Relaxed structures: In2GaP2As

In In2GaP2As, one As atom in 4 was replaced by Se or Sn. All runs used one cell of 24 atoms, in which the atoms and the lattice relaxed.

In2GaP2As (P-3m1), relaxed in r2SCAN (our DFT code):
{"group": "P-3m1", "cell": {"a": 3.831, "c": 9.486}, "sites": [["As", "1b", 0, 0, 0.5], ["Ga", "1a", 0, 0, 0], ["In", "2d", "1/3", "2/3", 0.6845], ["P", "2d", "1/3", "2/3", 0.1473]]}

In2GaP2As (P-3m1), relaxed in BEEF-vdW (VASP):
{"group": "P-3m1", "cell": {"a": 3.875, "c": 9.712}, "sites": [["As", "1b", 0, 0, 0.5], ["Ga", "1a", 0, 0, 0], ["In", "2d", "1/3", "2/3", 0.3108], ["P", "2d", "1/3", "2/3", 0.8538]]}

In2GaP2As (P-3m1), relaxed in r2SCAN+rVV10 (our DFT code):
{"group": "P-3m1", "cell": {"a": 3.816, "c": 9.453}, "sites": [["As", "1b", 0, 0, 0.5], ["Ga", "1a", 0, 0, 0], ["In", "2d", "1/3", "2/3", 0.6844], ["P", "2d", "1/3", "2/3", 0.1472]]}

In2GaP2As (P-3m1), relaxed in HSE06 (our DFT code):
{"group": "P-3m1", "cell": {"a": 3.817, "c": 9.502}, "sites": [["As", "1b", 0, 0, 0.5], ["Ga", "1a", 0, 0, 0], ["In", "2d", "1/3", "2/3", 0.3143], ["P", "2d", "1/3", "2/3", 0.8531]]}

Se substituting for As in In2GaP2As (P-3m1), 1 in 4, relaxed in r2SCAN (our DFT code):
{"group": "P-3m1", "cell": {"a": 7.665, "c": 9.521}, "sites": [["As", "3f", 0, 0.5, 0.5], ["Ga", "1a", 0, 0, 0], ["Ga", "3e", 0, 0.5, 0], ["In", "2d", "1/3", "2/3", 0.6863], ["In", "6i", 0.1687, 0.3374, 0.3139], ["P", "2d", "1/3", "2/3", 0.14], ["P", "6i", 0.1652, 0.3304, 0.8497], ["Se", "1b", 0, 0, 0.5]]}

Se substituting for As in In2GaP2As (P-3m1), 1 in 4, relaxed in PBEsol (our DFT code):
{"group": "P-3m1", "cell": {"a": 7.616, "c": 9.455}, "sites": [["As", "3f", 0, 0.5, 0.5], ["Ga", "1a", 0, 0, 0], ["Ga", "3e", 0, 0.5, 0], ["In", "2d", "1/3", "2/3", 0.6869], ["In", "6i", 0.1687, 0.3375, 0.313], ["P", "2d", "1/3", "2/3", 0.1396], ["P", "6i", 0.1655, 0.3311, 0.8518], ["Se", "1b", 0, 0, 0.5]]}

Se substituting for As in In2GaP2As (P-3m1), 1 in 4, relaxed in BEEF-vdW (VASP):
{"group": "P-3m1", "cell": {"a": 7.776, "c": 9.685}, "sites": [["As", "3f", 0, 0.5, 0.5], ["Ga", "1a", 0, 0, 0], ["Ga", "3e", 0, 0.5, 0], ["In", "2d", "1/3", "2/3", 0.6896], ["In", "6i", 0.1684, 0.3368, 0.3112], ["P", "2d", "1/3", "2/3", 0.1394], ["P", "6i", 0.1654, 0.3307, 0.8508], ["Se", "1b", 0, 0, 0.5]]}

Se substituting for As in In2GaP2As (P-3m1), 1 in 4, relaxed in r2SCAN+rVV10 (our DFT code):
{"group": "P-3m1", "cell": {"a": 7.637, "c": 9.477}, "sites": [["As", "3f", 0, 0.5, 0.5], ["Ga", "1a", 0, 0, 0], ["Ga", "3e", 0, 0.5, 0], ["In", "2d", "1/3", "2/3", 0.6859], ["In", "6i", 0.1687, 0.3375, 0.3142], ["P", "2d", "1/3", "2/3", 0.1401], ["P", "6i", 0.1653, 0.3305, 0.8498], ["Se", "1b", 0, 0, 0.5]]}

Se substituting for As in In2GaP2As (P-3m1), 1 in 4, relaxed in HSE06 (our DFT code):
{"group": "P-3m1", "cell": {"a": 7.644, "c": 9.515}, "sites": [["As", "3f", 0, 0.5, 0.5], ["Ga", "1a", 0, 0, 0], ["Ga", "3e", 0, 0.5, 0], ["In", "2d", "1/3", "2/3", 0.688], ["In", "6i", 0.1683, 0.3366, 0.3135], ["P", "2d", "1/3", "2/3", 0.1387], ["P", "6i", 0.165, 0.3299, 0.8496], ["Se", "1b", 0, 0, 0.5]]}

Sn substituting for As in In2GaP2As (P-3m1), 1 in 4, relaxed in r2SCAN (our DFT code):
{"group": "P-3m1", "cell": {"a": 7.655, "c": 9.722}, "sites": [["As", "3f", 0, 0.5, 0.5], ["Ga", "1a", 0, 0, 0], ["Ga", "3e", 0, 0.5, 0], ["In", "2d", "1/3", "2/3", 0.6838], ["In", "6i", 0.1728, 0.3457, 0.3031], ["P", "2d", "1/3", "2/3", 0.1445], ["P", "6i", 0.1683, 0.3366, 0.8548], ["Sn", "1b", 0, 0, 0.5]]}

Sn substituting for As in In2GaP2As (P-3m1), 1 in 4, relaxed in PBEsol (our DFT code):
{"group": "P-3m1", "cell": {"a": 7.593, "c": 9.678}, "sites": [["As", "3f", 0, 0.5, 0.5], ["Ga", "1a", 0, 0, 0], ["Ga", "3e", 0, 0.5, 0], ["In", "2d", "1/3", "2/3", 0.6859], ["In", "6i", 0.1727, 0.3453, 0.3022], ["P", "2d", "1/3", "2/3", 0.1409], ["P", "6i", 0.168, 0.3359, 0.8557], ["Sn", "1b", 0, 0, 0.5]]}

Sn substituting for As in In2GaP2As (P-3m1), 1 in 4, relaxed in BEEF-vdW (VASP):
{"group": "P-3m1", "cell": {"a": 7.748, "c": 9.953}, "sites": [["As", "3f", 0, 0.5, 0.5], ["Ga", "1a", 0, 0, 0], ["Ga", "3e", 0, 0.5, 0], ["In", "2d", "1/3", "2/3", 0.6887], ["In", "6i", 0.1728, 0.3455, 0.2988], ["P", "2d", "1/3", "2/3", 0.1424], ["P", "6i", 0.1681, 0.3362, 0.8555], ["Sn", "1b", 0, 0, 0.5]]}

Sn substituting for As in In2GaP2As (P-3m1), 1 in 4, relaxed in r2SCAN+rVV10 (our DFT code):
{"group": "P-3m1", "cell": {"a": 7.624, "c": 9.681}, "sites": [["As", "3f", 0, 0.5, 0.5], ["Ga", "1a", 0, 0, 0], ["Ga", "3e", 0, 0.5, 0], ["In", "2d", "1/3", "2/3", 0.6837], ["In", "6i", 0.1728, 0.3455, 0.3035], ["P", "2d", "1/3", "2/3", 0.1442], ["P", "6i", 0.1683, 0.3366, 0.8548], ["Sn", "1b", 0, 0, 0.5]]}

Sn substituting for As in In2GaP2As (P-3m1), 1 in 4, relaxed in HSE06 (our DFT code):
{"group": "P-3m1", "cell": {"a": 7.628, "c": 9.746}, "sites": [["As", "3f", 0, 0.5, 0.5], ["Ga", "1a", 0, 0, 0], ["Ga", "3e", 0, 0.5, 0], ["In", "2d", "1/3", "2/3", 0.6846], ["In", "6i", 0.173, 0.346, 0.3014], ["P", "2d", "1/3", "2/3", 0.1439], ["P", "6i", 0.1684, 0.3368, 0.8553], ["Sn", "1b", 0, 0, 0.5]]}
